Relaxed structures: CoPtNi2Si4

In CoPtNi2Si4, every Ni atom was replaced by Ti, Pd or Ir. Each began in the structure of CoPtNi2Si4, and the atoms and the lattice relaxed within its symmetry.

CoPtNi2Si4 (Pm), relaxed in vdW-DF-cx (SIESTA):
{"group": "Pm", "cell": {"a": 5.258, "b": 3.362, "c": 5.771, "beta": 90.36}, "sites": [["Co", "1a", 0.494, 0, 0.9381], ["Ni", "1b", 0.0041, 0.5, 0.4474], ["Ni", "1b", 0.5116, 0.5, 0.5584], ["Pt", "1a", 0.9933, 0, 0.0636], ["Si", "1a", 0.3308, 0, 0.3389], ["Si", "1a", 0.811, 0, 0.6624], ["Si", "1b", 0.1964, 0.5, 0.8195], ["Si", "1b", 0.6588, 0.5, 0.1717]]}

CoPtTi2Si4 (Pm), relaxed in PBEsol (VASP):
{"group": "Pm", "cell": {"a": 5.89, "b": 2.876, "c": 6.583, "beta": 90.38}, "sites": [["Co", "1a", 0.4944, 0, 0.9313], ["Pt", "1a", 0.9906, 0, 0.0716], ["Si", "1a", 0.3311, 0, 0.2711], ["Si", "1a", 0.816, 0, 0.7303], ["Si", "1b", 0.1984, 0.5, 0.8165], ["Si", "1b", 0.662, 0.5, 0.1753], ["Ti", "1b", 0.0011, 0.5, 0.4497], ["Ti", "1b", 0.5063, 0.5, 0.5542]]}

CoPtTi2Si4 (Pm), relaxed in vdW-DF-cx (SIESTA):
{"group": "Pm", "cell": {"a": 5.947, "b": 2.895, "c": 6.617, "beta": 90.4}, "sites": [["Co", "1a", 0.4945, 0, 0.931], ["Pt", "1a", 0.9909, 0, 0.0724], ["Si", "1a", 0.3312, 0, 0.2719], ["Si", "1a", 0.8163, 0, 0.7295], ["Si", "1b", 0.1981, 0.5, 0.8154], ["Si", "1b", 0.662, 0.5, 0.1761], ["Ti", "1b", 0.0008, 0.5, 0.4486], ["Ti", "1b", 0.5062, 0.5, 0.5552]]}

CoPtPd2Si4 (Pm), relaxed in r2SCAN (VASP):
{"group": "Pm", "cell": {"a": 5.418, "b": 3.446, "c": 6.001, "beta": 90.33}, "sites": [["Co", "1a", 0.4965, 0, 0.9467], ["Pd", "1b", 0.5028, 0.5, 0.5623], ["Pd", "1b", 0.9988, 0.5, 0.4462], ["Pt", "1a", 0.9951, 0, 0.0546], ["Si", "1a", 0.3358, 0, 0.3101], ["Si", "1a", 0.8105, 0, 0.6833], ["Si", "1b", 0.1991, 0.5, 0.8397], ["Si", "1b", 0.6614, 0.5, 0.1571]]}

CoPtPd2Si4 (Pm), relaxed in vdW-DF-cx (SIESTA):
{"group": "Pm", "cell": {"a": 5.469, "b": 3.422, "c": 6.03, "beta": 90.34}, "sites": [["Co", "1a", 0.4947, 0, 0.944], ["Pd", "1b", 0.0006, 0.5, 0.4449], ["Pd", "1b", 0.5044, 0.5, 0.5628], ["Pt", "1a", 0.9926, 0, 0.0585], ["Si", "1a", 0.3351, 0, 0.311], ["Si", "1a", 0.8123, 0, 0.6836], ["Si", "1b", 0.1989, 0.5, 0.8388], ["Si", "1b", 0.6613, 0.5, 0.1565]]}

CoPtIr2Si4 (Pm), relaxed in r2SCAN (VASP):
{"group": "Pm", "cell": {"a": 5.413, "b": 3.356, "c": 6.082, "beta": 90.39}, "sites": [["Co", "1a", 0.5014, 0, 0.9597], ["Ir", "1b", 0.0017, 0.5, 0.4496], ["Ir", "1b", 0.5036, 0.5, 0.5571], ["Pt", "1a", 0.9999, 0, 0.0432], ["Si", "1a", 0.3283, 0, 0.3158], ["Si", "1a", 0.8103, 0, 0.6788], ["Si", "1b", 0.1908, 0.5, 0.8216], ["Si", "1b", 0.664, 0.5, 0.1741]]}

CoPtIr2Si4 (Pm), relaxed in vdW-DF-cx (SIESTA):
{"group": "Pm", "cell": {"a": 5.438, "b": 3.361, "c": 6.094, "beta": 90.47}, "sites": [["Co", "1a", 0.4981, 0, 0.9555], ["Ir", "1b", 0.0031, 0.5, 0.4488], ["Ir", "1b", 0.5051, 0.5, 0.5574], ["Pt", "1a", 0.9965, 0, 0.0471], ["Si", "1a", 0.3282, 0, 0.3162], ["Si", "1a", 0.8113, 0, 0.6791], ["Si", "1b", 0.1935, 0.5, 0.8241], ["Si", "1b", 0.6642, 0.5, 0.1717]]}

CoPtTi2Si4 (Pm), held on the lattice of CoPtNi2Si4, relaxed in r2SCAN (VASP):
{"group": "Pm", "cell": {"a": 5.207, "b": 3.361, "c": 5.758, "beta": 90.36}, "sites": [["Co", "1a", 0.4852, 0, 0.9284], ["Pt", "1a", 0.9801, 0, 0.0739], ["Si", "1a", 0.3575, 0, 0.3066], ["Si", "1a", 0.8365, 0, 0.689], ["Si", "1b", 0.1718, 0.5, 0.8424], ["Si", "1b", 0.6327, 0.5, 0.151], ["Ti", "1b", 0.0161, 0.5, 0.4243], ["Ti", "1b", 0.5201, 0.5, 0.5844]]}

CoPtTi2Si4 (Pm), held on the lattice of CoPtNi2Si4, relaxed in PBEsol (VASP):
{"group": "Pm", "cell": {"a": 5.199, "b": 3.358, "c": 5.721, "beta": 90.36}, "sites": [["Co", "1a", 0.4842, 0, 0.9264], ["Pt", "1a", 0.978, 0, 0.0753], ["Si", "1a", 0.3564, 0, 0.3104], ["Si", "1a", 0.8369, 0, 0.6855], ["Si", "1b", 0.172, 0.5, 0.8432], ["Si", "1b", 0.6332, 0.5, 0.1503], ["Ti", "1b", 0.0178, 0.5, 0.4232], ["Ti", "1b", 0.5215, 0.5, 0.5858]]}

CoPtTi2Si4 (Pm), held on the lattice of CoPtNi2Si4, relaxed in vdW-DF-cx (SIESTA):
{"group": "Pm", "cell": {"a": 5.259, "b": 3.362, "c": 5.77, "beta": 90.36}, "sites": [["Co", "1a", 0.4851, 0, 0.9246], ["Pt", "1a", 0.9782, 0, 0.0768], ["Si", "1a", 0.3561, 0, 0.309], ["Si", "1a", 0.8372, 0, 0.6866], ["Si", "1b", 0.1725, 0.5, 0.8422], ["Si", "1b", 0.6337, 0.5, 0.1515], ["Ti", "1b", 0.0165, 0.5, 0.4237], ["Ti", "1b", 0.5207, 0.5, 0.5856]]}
